Relaxed structures from a DFT study of As on Ge's site in GeTe (R3m)

They can include metastable forms and reference structures, such as a clean host or a free molecule. Learned potentials proposed many of the starting structures, and made any amorphous part.

A periodic cell (AsGe24Te25, charge +1), relaxed in r2SCAN+rVV10:
50
Lattice="0 0 -10.8076 10.4285 6.0209 -3.6025 0 -12.0418 -3.6025" pbc="T T T"
As 10.387 -6.035 -17.975
Ge 8.339 -4.816 -14.447
Ge 10.423 -1.201 -14.436
Te 0.016 -9.628 -12.972
Te 2.1 -6.03 -12.964
Te 6.284 -6.014 -12.96
Te 4.193 -2.408 -12.959
Te 8.368 -2.395 -12.953
Te 6.288 1.215 -12.964
Te 8.39 4.84 -12.983
Ge 4.155 -7.241 -10.867
Ge 8.314 -7.238 -10.854
Ge 2.061 -3.641 -10.885
Ge 6.224 -3.616 -10.861
Ge 10.415 -3.626 -10.852
Ge 4.163 -0.006 -10.895
Ge 8.324 -0.007 -10.854
Ge 6.229 3.59 -10.841
Ge 10.425 3.606 -10.842
Te 2.111 -8.43 -9.351
Te 0.02 -4.807 -9.359
Te 4.189 -4.809 -9.363
Te 2.101 -1.203 -9.371
Te 6.267 -1.195 -9.357
Te 4.199 2.416 -9.365
Te 8.367 2.423 -9.352
Te 8.367 -4.812 -9.343
Ge 2.067 -6.033 -7.255
Ge 6.226 -6.012 -7.296
Ge 8.305 -2.426 -7.281
Ge 6.244 1.191 -7.26
Ge 10.412 1.181 -7.257
Ge 4.173 -2.418 -7.241
Ge 2.066 1.19 -7.238
Te 0.022 -7.21 -5.752
Te 4.197 -7.21 -5.758
Te 2.115 -3.604 -5.754
Te 6.279 -3.609 -5.755
Te 4.191 0.011 -5.751
Te 8.373 0.003 -5.758
Te 6.262 3.612 -5.751
Te 0.025 0.008 -5.732
Ge 2.084 -8.444 -3.695
Ge 4.151 -4.84 -3.655
Ge 2.059 -1.207 -3.652
Ge 6.234 -1.219 -3.652
Ge 8.335 2.375 -3.695
Ge 4.155 2.396 -3.639
Te 0.016 -2.394 -2.139
Te 2.092 1.2 -2.131

A periodic cell (AsGe24Te25, charge -1), relaxed in r2SCAN+rVV10:
50
Lattice="0 0 -10.8076 10.4285 6.0209 -3.6025 0 -12.0418 -3.6025" pbc="T T T"
Te 10.42 -3.672 -16.593
Ge 8.327 -4.898 -14.46
Ge 10.415 -1.211 -14.443
Te 2.104 -6.035 -12.959
Te 6.273 1.219 -12.964
Te 6.246 -6.045 -12.896
Te 4.198 -2.398 -12.949
Te 8.375 -2.404 -12.949
Te 8.248 4.758 -12.739
Ge 6.331 3.652 -10.965
Ge 4.198 -7.266 -10.922
Ge 2.065 -3.629 -10.89
Ge 6.242 -3.626 -10.856
Ge 4.127 0.014 -10.857
Ge 8.306 -0.011 -10.871
Ge 10.354 3.637 -10.857
Te 0.014 -4.81 -9.352
Te 4.205 -4.815 -9.35
Te 2.036 -1.187 -9.391
Te 6.254 -1.185 -9.354
Te 2.113 -8.439 -9.315
Te 8.41 -4.814 -9.326
Te 4.145 2.388 -9.263
Te 8.316 2.405 -9.295
Ge 0.062 -9.646 -7.307
Ge 8.32 -2.426 -7.288
Ge 2.156 1.241 -7.316
Ge 6.24 1.239 -7.316
Ge 10.412 1.195 -7.255
Ge 8.333 4.807 -7.285
Ge 6.268 -6.056 -7.241
Ge 2.085 -6.028 -7.25
Ge 4.159 -2.421 -7.244
Te 4.192 -7.226 -5.758
Te 0.029 -7.214 -5.742
Te 2.11 -3.593 -5.746
Te 6.272 -3.609 -5.749
Te 0.006 0.001 -5.717
Te 4.181 0.021 -5.711
Te 8.366 0.023 -5.748
Te 6.251 3.606 -5.727
Ge 2.08 -8.48 -3.65
Ge 4.147 -4.849 -3.67
Ge 2.106 -1.149 -3.704
Ge 4.126 2.378 -3.75
Ge 6.253 -1.208 -3.645
Ge 8.323 2.43 -3.641
Te 0.039 -2.356 -2.123
Te 2.101 1.21 -2.119
As 0.031 0.017 -0.189

A periodic cell (AsGe24Te25, atomic moments summing to 0.5 μB), relaxed in r2SCAN+rVV10:
50
Lattice="0 0 -10.8076 10.4285 6.0209 -3.6025 0 -12.0418 -3.6025" pbc="T T T"
Ge 8.33 -4.869 -14.454
Ge 10.41 -1.205 -14.434
Te 0.007 -9.657 -12.984
Te 2.1 -6.037 -12.96
Te 4.188 -2.413 -12.953
Te 8.361 -2.412 -12.951
Te 6.261 1.2 -12.966
Te 6.263 -6.034 -12.935
Te 8.284 4.772 -12.838
Ge 4.174 -7.257 -10.887
Ge 2.065 -3.645 -10.889
Ge 6.229 -3.624 -10.856
Ge 4.152 0.015 -10.868
Ge 8.317 -0.017 -10.861
Ge 6.312 3.636 -10.931
Ge 10.382 3.624 -10.85
Te 0.009 -4.815 -9.353
Te 4.185 -4.82 -9.356
Te 2.073 -1.199 -9.383
Te 6.257 -1.2 -9.356
Te 2.104 -8.437 -9.339
Te 8.371 -4.817 -9.341
Te 4.169 2.397 -9.319
Te 8.342 2.409 -9.331
Ge 0.009 -9.651 -7.263
Ge 2.069 -6.034 -7.253
Ge 8.306 -2.421 -7.286
Ge 2.111 1.21 -7.278
Ge 6.239 1.208 -7.285
Ge 10.41 1.179 -7.252
Ge 8.321 4.8 -7.266
Ge 6.246 -6.055 -7.243
Ge 4.165 -2.43 -7.237
Te 4.18 -7.233 -5.76
Te 6.266 -3.619 -5.753
Te 8.356 0.001 -5.753
Te 0.016 -7.222 -5.745
Te 2.102 -3.606 -5.748
Te 0.012 0.001 -5.734
Te 4.182 0.003 -5.735
Te 6.259 3.602 -5.744
Ge 2.098 -8.461 -3.664
Ge 4.149 -4.842 -3.661
Ge 2.072 -1.196 -3.66
Ge 6.241 -1.225 -3.651
Ge 4.149 2.389 -3.706
Ge 8.313 2.402 -3.639
Te 0.016 -2.396 -2.135
Te 2.102 1.207 -2.123
As 0.068 0.039 -0.079

A periodic cell (AsGe49Te50, charge +1), relaxed in r2SCAN+rVV10:
100
Lattice="10.4285 -6.0209 -7.205 0 12.0418 -7.205 10.4285 6.0209 7.205" pbc="T T T"
As 10.43 5.937 -14.276
Ge 10.429 3.558 -10.855
Ge 8.347 7.182 -10.832
Ge 12.513 7.185 -10.836
Te 10.423 -1.144 -9.38
Te 8.339 2.467 -9.383
Te 12.508 2.467 -9.382
Te 6.251 6.075 -9.377
Te 10.426 6.078 -9.371
Te 14.596 6.077 -9.38
Te 4.17 9.688 -9.384
Te 8.338 9.694 -9.374
Te 12.507 9.693 -9.374
Te 16.677 9.688 -9.384
Ge 6.253 8.377 -7.252
Ge 14.607 8.377 -7.251
Ge 8.347 11.994 -7.252
Ge 12.512 11.995 -7.251
Ge 10.43 1.142 -7.247
Ge 8.342 4.758 -7.246
Ge 12.518 4.76 -7.244
Ge 10.43 8.368 -7.249
Te 8.338 0.047 -5.779
Te 12.506 0.043 -5.778
Te 6.251 3.661 -5.775
Te 10.424 3.666 -5.774
Te 14.595 3.661 -5.776
Te 4.157 7.282 -5.792
Te 8.333 7.282 -5.777
Te 12.515 7.284 -5.775
Te 16.689 7.285 -5.789
Te 2.092 10.894 -5.763
Te 6.253 10.901 -5.79
Te 10.423 10.902 -5.782
Te 14.594 10.904 -5.787
Te 18.752 10.892 -5.758
Te 10.425 -3.56 -5.744
Ge 6.255 -1.258 -3.651
Ge 8.343 2.356 -3.654
Ge 12.516 2.357 -3.651
Ge 2.087 5.962 -3.657
Ge 6.252 5.961 -3.661
Ge 10.428 5.962 -3.663
Ge 14.604 5.961 -3.659
Ge 18.774 5.963 -3.659
Ge 8.348 9.564 -3.663
Ge 12.513 9.566 -3.663
Ge 6.256 13.196 -3.653
Ge 14.605 13.197 -3.652
Ge 14.602 -1.258 -3.649
Ge 10.428 -1.249 -3.625
Ge 4.159 2.349 -3.633
Ge 16.7 2.354 -3.633
Ge 4.165 9.58 -3.64
Ge 16.691 9.582 -3.636
Ge 10.43 13.189 -3.643
Te 2.065 1.248 -2.162
Te 18.784 1.246 -2.164
Te 6.247 1.254 -2.174
Te 10.423 1.26 -2.181
Te 14.6 1.257 -2.173
Te 4.158 4.868 -2.179
Te 8.332 4.871 -2.188
Te 12.51 4.873 -2.187
Te 16.691 4.871 -2.178
Te 6.245 8.487 -2.19
Te 10.424 8.481 -2.185
Te 14.6 8.485 -2.189
Te 8.335 12.099 -2.176
Te 12.515 12.098 -2.179
Te 10.428 15.712 -2.183
Ge 4.207 -0.024 -0.074
Ge 16.654 -0.026 -0.07
Ge 2.104 3.546 -0.055
Ge 18.754 3.547 -0.053
Ge 6.264 3.568 -0.051
Ge 10.431 3.574 -0.052
Ge 14.594 3.572 -0.051
Ge 8.34 7.172 -0.052
Ge 12.522 7.173 -0.055
Ge 10.432 10.77 -0.054
Ge 8.353 14.356 -0.086
Ge 12.51 14.355 -0.087
Ge 4.165 7.165 -0.046
Ge 16.691 7.17 -0.046
Ge 6.254 10.784 -0.041
Ge 14.606 10.783 -0.044
Te 4.177 2.464 1.424
Te 8.342 2.47 1.418
Te 12.506 2.473 1.42
Te 16.667 2.465 1.424
Te 6.252 6.076 1.424
Te 10.427 6.081 1.421
Te 14.593 6.081 1.421
Te 8.339 9.683 1.422
Te 12.512 9.679 1.421
Te 10.427 13.292 1.41
Ge 8.339 4.76 3.552
Ge 12.526 4.764 3.551
Ge 10.431 8.383 3.559

A periodic cell (AsGe49Te50, charge -1), relaxed in r2SCAN+rVV10:
100
Lattice="10.4285 -6.0209 -7.205 0 12.0418 -7.205 10.4285 6.0209 7.205" pbc="T T T"
Ge 8.336 7.118 -10.853
Ge 10.417 3.56 -10.845
Ge 12.506 7.183 -10.849
Te 10.434 -1.141 -9.376
Te 8.314 2.478 -9.362
Te 12.528 2.479 -9.367
Te 10.415 6.071 -9.359
Te 14.6 6.098 -9.383
Te 4.187 9.707 -9.39
Te 8.348 9.693 -9.361
Te 12.507 9.691 -9.371
Te 16.707 9.713 -9.368
Te 6.227 6.064 -9.322
Ge 10.456 1.133 -7.261
Ge 8.326 4.736 -7.27
Ge 6.263 8.394 -7.25
Ge 14.622 8.392 -7.25
Ge 12.529 4.763 -7.241
Ge 10.435 8.37 -7.225
Ge 16.751 11.948 -7.165
Te 2.019 10.934 -5.861
Te 10.411 -3.629 -5.807
Te 12.512 0.04 -5.779
Te 8.356 0.053 -5.795
Te 6.231 3.652 -5.767
Te 10.428 3.675 -5.787
Te 14.607 3.674 -5.765
Te 4.161 7.299 -5.787
Te 8.335 7.29 -5.765
Te 12.525 7.293 -5.758
Te 16.694 7.3 -5.773
Te 6.245 10.92 -5.775
Te 10.421 10.919 -5.761
Te 14.591 10.911 -5.765
Te 18.659 10.811 -5.523
Ge 4.132 2.326 -3.756
Ge 16.77 9.648 -3.762
Ge 8.338 2.342 -3.666
Ge 12.537 2.347 -3.655
Ge 10.428 5.961 -3.658
Ge 4.192 9.578 -3.656
Ge 8.354 9.594 -3.666
Ge 6.296 -1.255 -3.644
Ge 10.43 -1.253 -3.641
Ge 14.626 -1.263 -3.631
Ge 16.723 2.343 -3.628
Ge 2.101 5.982 -3.642
Ge 6.239 5.96 -3.647
Ge 14.602 5.991 -3.615
Ge 18.784 5.973 -3.639
Ge 12.545 9.539 -3.586
Ge 6.277 13.226 -3.637
Ge 10.442 13.202 -3.637
Ge 14.616 13.189 -3.628
Te 2.098 1.248 -2.156
Te 6.24 1.271 -2.213
Te 10.423 1.255 -2.184
Te 14.603 1.263 -2.159
Te 18.819 1.264 -2.158
Te 4.158 4.862 -2.178
Te 8.33 4.867 -2.184
Te 12.506 4.868 -2.173
Te 16.693 4.874 -2.168
Te 6.244 8.496 -2.179
Te 10.399 8.48 -2.163
Te 8.346 12.126 -2.153
Te 12.506 12.106 -2.165
Te 14.562 8.463 -2.058
Te 10.466 15.788 -2.15
Ge 4.186 -0.037 -0.072
Ge 8.349 -0.041 -0.061
Ge 18.777 3.537 -0.06
Ge 6.258 3.564 -0.053
Ge 4.172 7.163 -0.063
Ge 12.624 7.23 -0.114
Ge 16.705 7.188 -0.077
Ge 14.635 10.752 -0.099
Ge 12.511 14.385 -0.074
Ge 12.523 -0.034 -0.043
Ge 2.084 3.535 -0.049
Ge 10.435 3.602 -0.022
Ge 14.617 3.552 -0.041
Ge 8.368 7.155 -0.016
Ge 6.271 10.794 -0.042
Ge 10.448 10.767 -0.029
Ge 8.366 14.451 -0.016
Te 4.165 2.462 1.427
Te 8.336 2.485 1.425
Te 12.516 2.483 1.433
Te 16.69 2.46 1.438
Te 6.242 6.074 1.433
Te 10.439 6.091 1.449
Te 14.608 6.095 1.441
Te 8.34 9.692 1.434
Te 10.432 13.307 1.429
Te 12.525 9.69 1.452
Ge 8.4 4.809 3.543
Ge 12.568 4.829 3.519
Ge 10.505 8.362 3.522
As 10.513 5.966 7.039

A periodic cell (AsGe49Te50, atomic moments summing to 0.5 μB), relaxed in r2SCAN+rVV10:
100
Lattice="10.4285 -6.0209 -7.205 0 12.0418 -7.205 10.4285 6.0209 7.205" pbc="T T T"
Ge 10.429 3.568 -10.847
Ge 8.338 7.148 -10.845
Ge 12.509 7.189 -10.834
Te 10.425 -1.148 -9.371
Te 8.338 2.475 -9.378
Te 12.518 2.473 -9.37
Te 6.246 6.072 -9.354
Te 10.423 6.077 -9.363
Te 14.596 6.087 -9.375
Te 4.17 9.691 -9.38
Te 8.338 9.689 -9.366
Te 12.51 9.693 -9.363
Te 16.69 9.692 -9.364
Ge 8.34 4.759 -7.255
Ge 10.443 1.14 -7.25
Ge 12.518 4.76 -7.237
Ge 6.259 8.39 -7.245
Ge 10.428 8.377 -7.227
Ge 14.599 8.376 -7.238
Ge 8.349 11.997 -7.25
Ge 12.514 12 -7.241
Ge 16.701 11.961 -7.188
Te 10.443 -3.586 -5.785
Te 8.35 0.041 -5.777
Te 12.512 0.04 -5.765
Te 6.248 3.658 -5.77
Te 10.425 3.665 -5.774
Te 14.6 3.659 -5.763
Te 4.156 7.292 -5.783
Te 8.334 7.282 -5.761
Te 12.513 7.278 -5.752
Te 16.674 7.276 -5.765
Te 2.083 10.927 -5.799
Te 6.25 10.905 -5.768
Te 10.421 10.908 -5.759
Te 14.572 10.891 -5.765
Te 18.687 10.841 -5.627
Ge 4.159 2.351 -3.694
Ge 8.341 2.352 -3.651
Ge 16.767 9.634 -3.721
Ge 6.269 -1.258 -3.64
Ge 14.617 -1.253 -3.624
Ge 10.427 -1.239 -3.606
Ge 16.701 2.349 -3.617
Ge 12.532 2.356 -3.644
Ge 2.089 5.977 -3.641
Ge 6.251 5.967 -3.644
Ge 10.424 5.96 -3.644
Ge 14.595 5.986 -3.606
Ge 18.775 5.968 -3.637
Ge 12.532 9.549 -3.607
Ge 4.181 9.582 -3.628
Ge 8.353 9.594 -3.644
Ge 6.266 13.209 -3.635
Ge 10.431 13.205 -3.623
Ge 14.602 13.192 -3.634
Te 2.094 1.257 -2.153
Te 6.244 1.265 -2.187
Te 10.423 1.26 -2.173
Te 14.594 1.259 -2.156
Te 4.164 4.863 -2.178
Te 8.328 4.864 -2.176
Te 12.502 4.861 -2.164
Te 16.69 4.868 -2.159
Te 6.244 8.488 -2.174
Te 10.405 8.473 -2.163
Te 8.336 12.111 -2.154
Te 12.505 12.103 -2.16
Te 10.441 15.746 -2.155
Te 18.784 1.251 -2.149
Te 14.583 8.473 -2.124
Ge 4.214 -0.021 -0.065
Ge 18.757 3.54 -0.055
Ge 2.115 3.566 -0.053
Ge 12.565 7.201 -0.074
Ge 16.696 7.178 -0.054
Ge 14.609 10.768 -0.058
Ge 12.5 14.372 -0.075
As 0.126 0 -0.007
Ge 6.265 3.572 -0.038
Ge 10.429 3.592 -0.022
Ge 14.605 3.554 -0.034
Ge 4.17 7.173 -0.048
Ge 8.353 7.165 -0.025
Ge 6.256 10.786 -0.032
Ge 10.43 10.775 -0.033
Ge 8.332 14.416 -0.01
Te 4.176 2.466 1.437
Te 8.338 2.474 1.436
Te 12.505 2.472 1.44
Te 16.68 2.457 1.441
Te 6.247 6.078 1.441
Te 10.432 6.087 1.441
Te 14.601 6.081 1.435
Te 8.336 9.684 1.443
Te 12.51 9.684 1.444
Te 10.424 13.299 1.432
Ge 8.355 4.782 3.567
Ge 12.532 4.792 3.555
Ge 10.448 8.369 3.571

A periodic cell (AsGe49Te50, charge +1), relaxed in r2SCAN+rVV10:
100
Lattice="10.4285 -6.0209 -7.205 0 12.0418 -7.205 10.4285 6.0209 7.205" pbc="T T T"
As 10.427 6.012 -14.279
Ge 10.427 3.611 -10.835
Ge 8.339 7.227 -10.834
Ge 12.514 7.228 -10.833
Te 10.427 -1.203 -9.391
Te 8.341 2.413 -9.387
Te 12.513 2.412 -9.385
Te 6.255 6.02 -9.385
Te 10.426 6.015 -9.381
Te 14.599 6.021 -9.384
Te 4.172 9.637 -9.393
Te 8.341 9.637 -9.386
Te 12.515 9.638 -9.385
Te 16.685 9.635 -9.392
Ge 10.425 1.195 -7.251
Ge 6.249 8.433 -7.252
Ge 14.606 8.433 -7.251
Ge 8.338 4.813 -7.243
Ge 12.515 4.814 -7.243
Ge 10.426 8.434 -7.246
Te 10.428 -3.612 -5.767
Te 8.338 -0.009 -5.793
Te 12.513 -0.008 -5.794
Te 6.251 3.611 -5.788
Te 10.427 3.609 -5.783
Te 14.603 3.611 -5.787
Te 4.161 7.226 -5.795
Te 8.337 7.23 -5.781
Te 12.517 7.232 -5.782
Te 16.694 7.228 -5.793
Te 2.084 10.831 -5.767
Te 6.248 10.846 -5.791
Te 10.43 10.849 -5.779
Te 14.605 10.847 -5.79
Te 18.77 10.83 -5.769
Ge 8.337 2.412 -3.651
Ge 12.515 2.411 -3.651
Ge 6.256 6.012 -3.653
Ge 10.427 6.01 -3.654
Ge 14.597 6.013 -3.653
Ge 8.347 9.626 -3.654
Ge 12.507 9.623 -3.653
Ge 6.253 -1.202 -3.648
Ge 10.425 -1.203 -3.623
Ge 14.601 -1.203 -3.649
Ge 4.163 2.405 -3.633
Ge 16.688 2.402 -3.634
Ge 2.082 6.023 -3.647
Ge 18.77 6.022 -3.646
Ge 4.173 9.631 -3.62
Ge 16.679 9.632 -3.62
Ge 6.255 13.249 -3.646
Ge 14.598 13.25 -3.647
Ge 10.427 13.256 -3.628
Te 2.08 1.204 -2.172
Te 6.249 1.2 -2.18
Te 10.427 1.207 -2.192
Te 14.603 1.2 -2.182
Te 18.775 1.204 -2.173
Te 4.16 4.816 -2.181
Te 8.339 4.816 -2.19
Te 12.516 4.815 -2.19
Te 16.69 4.813 -2.181
Te 6.258 8.425 -2.194
Te 10.427 8.423 -2.195
Te 14.597 8.426 -2.194
Te 8.34 12.05 -2.182
Te 12.515 12.048 -2.184
Te 10.424 15.666 -2.172
Ge 4.186 0.025 -0.066
Ge 16.666 0.025 -0.066
Ge 2.113 3.612 -0.064
Ge 18.742 3.611 -0.064
Ge 8.352 14.412 -0.076
Ge 12.5 14.41 -0.078
Ge 8.339 0.006 -0.034
Ge 12.516 0.008 -0.036
Ge 6.261 3.618 -0.043
Ge 10.427 3.619 -0.039
Ge 14.589 3.615 -0.042
Ge 4.17 7.222 -0.04
Ge 8.345 7.224 -0.04
Ge 12.508 7.223 -0.038
Ge 16.685 7.224 -0.041
Ge 6.257 10.837 -0.041
Ge 10.426 10.827 -0.047
Ge 14.596 10.836 -0.042
Te 4.178 2.413 1.414
Te 8.342 2.422 1.422
Te 12.51 2.418 1.421
Te 16.677 2.415 1.414
Te 6.261 6.021 1.417
Te 10.425 6.021 1.418
Te 14.597 6.021 1.418
Te 8.342 9.63 1.421
Te 12.512 9.632 1.419
Te 10.427 13.237 1.409
Ge 8.338 4.821 3.567
Ge 12.513 4.818 3.567
Ge 10.427 8.429 3.565

A periodic cell (AsGe49Te50, atomic moments summing to 0.5 μB), relaxed in r2SCAN+rVV10:
100
Lattice="10.4285 -6.0209 -7.205 0 12.0418 -7.205 10.4285 6.0209 7.205" pbc="T T T"
Ge 10.431 3.62 -10.846
Ge 8.35 7.221 -10.845
Ge 12.52 7.234 -10.832
Te 10.433 -1.199 -9.38
Te 8.349 2.419 -9.381
Te 12.518 2.418 -9.372
Te 6.261 6.024 -9.381
Te 10.432 6.022 -9.375
Te 14.601 6.023 -9.37
Te 4.179 9.642 -9.378
Te 8.344 9.64 -9.374
Te 12.517 9.638 -9.369
Te 16.688 9.643 -9.369
Ge 10.433 1.2 -7.245
Ge 8.339 4.822 -7.24
Ge 12.515 4.82 -7.225
Ge 6.257 8.441 -7.242
Ge 10.425 8.44 -7.226
Ge 14.596 8.434 -7.224
Ge 18.751 8.446 -7.198
Ge 16.676 12.02 -7.19
As 0.112 12.085 -7.149
Te 10.456 -3.633 -5.797
Te 8.346 -0.018 -5.79
Te 12.514 -0.008 -5.789
Te 6.261 3.612 -5.786
Te 10.427 3.607 -5.782
Te 14.594 3.605 -5.772
Te 4.162 7.229 -5.79
Te 8.336 7.232 -5.775
Te 12.512 7.227 -5.763
Te 16.669 7.207 -5.766
Te 6.255 10.843 -5.786
Te 10.418 10.847 -5.765
Te 14.57 10.835 -5.757
Te 2.1 10.861 -5.8
Te 18.664 10.779 -5.647
Ge 4.168 2.405 -3.67
Ge 8.342 2.408 -3.652
Ge 16.745 9.671 -3.698
Ge 6.269 -1.198 -3.646
Ge 10.436 -1.192 -3.621
Ge 14.609 -1.195 -3.632
Ge 12.526 2.407 -3.645
Ge 16.7 2.405 -3.618
Ge 2.092 6.03 -3.645
Ge 6.255 6.017 -3.65
Ge 10.42 6.018 -3.638
Ge 14.58 6.035 -3.612
Ge 18.774 6.028 -3.635
Ge 4.188 9.638 -3.616
Ge 8.343 9.648 -3.634
Ge 12.516 9.604 -3.606
Ge 6.261 13.262 -3.629
Ge 10.429 13.269 -3.614
Ge 14.599 13.252 -3.631
Te 2.113 1.222 -2.162
Te 6.255 1.207 -2.189
Te 10.423 1.2 -2.182
Te 14.599 1.203 -2.163
Te 4.169 4.816 -2.184
Te 8.334 4.809 -2.179
Te 12.497 4.8 -2.169
Te 16.686 4.818 -2.162
Te 6.249 8.425 -2.177
Te 10.402 8.425 -2.161
Te 12.506 12.046 -2.161
Te 8.34 12.052 -2.157
Te 18.782 1.201 -2.149
Te 14.571 8.411 -2.135
Te 10.431 15.683 -2.148
Ge 4.215 0.03 -0.061
Ge 2.123 3.631 -0.058
Ge 18.752 3.599 -0.057
Ge 12.556 7.257 -0.069
Ge 12.503 14.42 -0.066
Ge 8.347 0.015 -0.033
Ge 12.508 0.018 -0.017
Ge 6.266 3.623 -0.03
Ge 10.426 3.637 -0.015
Ge 14.598 3.618 -0.025
Ge 4.176 7.228 -0.03
Ge 8.354 7.222 -0.012
Ge 16.693 7.226 -0.035
Ge 6.255 10.834 -0.025
Ge 10.427 10.835 -0.025
Ge 14.608 10.834 -0.042
Te 4.179 2.415 1.421
Te 8.34 2.416 1.432
Te 12.508 2.419 1.435
Te 16.68 2.406 1.436
Te 6.255 6.018 1.434
Te 10.434 6.026 1.432
Te 14.605 6.025 1.423
Te 8.341 9.63 1.436
Te 12.517 9.639 1.426
Te 10.424 13.241 1.428
Ge 8.359 4.833 3.571
Ge 12.521 4.835 3.577
Ge 10.44 8.425 3.576

A periodic cell (AsGe24Te25, charge +1), relaxed in HSE06:
50
Lattice="0 0 -10.8076 10.4285 6.0209 -3.6025 0 -12.0418 -3.6025" pbc="T T T"
As 10.4 -6.034 -17.945
Ge 8.332 -4.818 -14.434
Ge 10.422 -1.211 -14.436
Te 0.007 -9.639 -12.977
Te 2.1 -6.033 -12.97
Te 6.28 -6.017 -12.962
Te 4.197 -2.406 -12.959
Te 8.365 -2.396 -12.959
Te 6.287 1.213 -12.969
Te 8.396 4.845 -12.985
Ge 4.158 -7.237 -10.86
Ge 2.058 -3.644 -10.886
Ge 6.231 -3.619 -10.855
Ge 4.163 0.002 -10.893
Ge 8.322 -0.009 -10.85
Ge 10.416 -3.626 -10.848
Ge 6.239 3.597 -10.839
Ge 10.424 3.602 -10.831
Te 2.109 -8.428 -9.357
Te 0.016 -4.815 -9.371
Te 4.188 -4.805 -9.368
Te 2.088 -1.202 -9.375
Te 6.26 -1.196 -9.366
Te 4.202 2.421 -9.374
Te 8.363 2.42 -9.358
Te 8.366 -4.816 -9.344
Ge 6.222 -6.005 -7.294
Ge 8.303 -2.421 -7.284
Ge 6.245 1.194 -7.256
Ge 2.07 -6.032 -7.249
Ge 4.164 -2.414 -7.235
Ge 2.071 1.192 -7.227
Ge 10.412 1.183 -7.249
Ge 8.318 4.801 -7.247
Te 0.019 -7.211 -5.755
Te 4.197 -7.212 -5.765
Te 2.112 -3.604 -5.757
Te 6.272 -3.604 -5.769
Te 4.19 0.01 -5.755
Te 8.365 0 -5.763
Te 6.266 3.614 -5.759
Te 0.022 0.007 -5.738
Ge 2.089 -8.443 -3.689
Ge 8.34 2.367 -3.693
Ge 4.153 -4.837 -3.647
Ge 2.068 -1.211 -3.644
Ge 6.239 -1.216 -3.646
Ge 4.161 2.398 -3.64
Te 0.015 -2.395 -2.142
Te 2.097 1.206 -2.143

A periodic cell (AsGe24Te25, net moment 1 μB), relaxed in HSE06:
50
Lattice="0 0 -10.8076 10.4285 6.0209 -3.6025 0 -12.0418 -3.6025" pbc="T T T"
Ge 8.331 -4.87 -14.442
Ge 10.412 -1.213 -14.434
Te 0.002 -9.678 -13.003
Te 2.097 -6.037 -12.967
Te 4.187 -2.412 -12.953
Te 8.357 -2.411 -12.959
Te 6.262 1.194 -12.971
Te 6.263 -6.037 -12.946
Te 8.277 4.77 -12.835
Ge 4.173 -7.255 -10.878
Ge 2.063 -3.648 -10.884
Ge 4.153 0.02 -10.854
Ge 8.321 -0.017 -10.857
Ge 6.325 3.643 -10.938
Ge 6.242 -3.631 -10.844
Ge 10.379 3.617 -10.839
Te 0.005 -4.821 -9.364
Te 4.183 -4.822 -9.364
Te 2.051 -1.191 -9.4
Te 6.258 -1.2 -9.363
Te 2.105 -8.438 -9.347
Te 8.388 -4.827 -9.342
Te 4.171 2.401 -9.326
Te 8.339 2.408 -9.34
Ge 0.005 -9.65 -7.258
Ge 8.308 -2.423 -7.285
Ge 2.115 1.216 -7.28
Ge 6.239 1.212 -7.273
Ge 8.328 4.801 -7.263
Ge 6.245 -6.057 -7.227
Ge 2.066 -6.031 -7.248
Ge 4.162 -2.431 -7.231
Ge 10.412 1.192 -7.24
Te 0.012 -7.22 -5.75
Te 4.172 -7.231 -5.766
Te 2.095 -3.608 -5.756
Te 6.266 -3.617 -5.763
Te 8.355 -0.004 -5.762
Te 0.015 -0.001 -5.744
Te 4.179 0.008 -5.749
Te 6.257 3.607 -5.75
Ge 2.099 -8.465 -3.652
Ge 4.149 -4.836 -3.653
Ge 2.079 -1.203 -3.658
Ge 4.145 2.385 -3.691
Ge 6.241 -1.226 -3.647
Ge 8.309 2.404 -3.626
Te 0.023 -2.376 -2.136
Te 2.099 1.202 -2.137
As 0.085 0.05 -0.053

A periodic cell (AsGe24Te25, charge -1), relaxed in HSE06:
50
Lattice="0 0 -10.8076 10.4285 6.0209 -3.6025 0 -12.0418 -3.6025" pbc="T T T"
Te 10.409 -3.702 -16.631
Ge 8.33 -4.894 -14.431
Ge 10.416 -1.21 -14.438
Te 2.096 -6.034 -12.964
Te 4.201 -2.398 -12.958
Te 8.371 -2.405 -12.957
Te 6.273 1.213 -12.981
Te 6.244 -6.047 -12.913
Te 8.21 4.736 -12.715
Ge 6.336 3.654 -10.966
Ge 4.198 -7.26 -10.902
Ge 2.067 -3.635 -10.888
Ge 8.315 -0.009 -10.858
Ge 6.26 -3.628 -10.845
Ge 4.122 0.013 -10.827
Ge 10.357 3.632 -10.827
Te 0.011 -4.815 -9.364
Te 4.201 -4.811 -9.366
Te 2 -1.18 -9.425
Te 6.255 -1.194 -9.361
Te 2.115 -8.434 -9.34
Te 8.434 -4.808 -9.349
Te 8.318 2.405 -9.309
Te 4.114 2.373 -9.248
Ge 0.062 -9.639 -7.292
Ge 8.317 -2.42 -7.286
Ge 2.166 1.248 -7.32
Ge 6.245 1.239 -7.3
Ge 8.359 4.824 -7.274
Ge 6.266 -6.061 -7.216
Ge 2.084 -6.018 -7.244
Ge 4.164 -2.423 -7.234
Ge 10.42 1.209 -7.243
Te 0.027 -7.21 -5.752
Te 4.189 -7.221 -5.778
Te 2.106 -3.594 -5.751
Te 6.267 -3.61 -5.76
Te 8.367 0.016 -5.763
Te 6.262 3.611 -5.753
Te 0 -0.003 -5.725
Te 4.186 0.024 -5.74
Ge 4.153 -4.844 -3.653
Ge 2.114 -1.152 -3.69
Ge 4.118 2.374 -3.739
Ge 2.076 -8.484 -3.624
Ge 6.263 -1.212 -3.642
Ge 8.316 2.43 -3.614
Te 0.054 -2.34 -2.144
Te 2.114 1.218 -2.142
As 0.027 0.014 -0.165
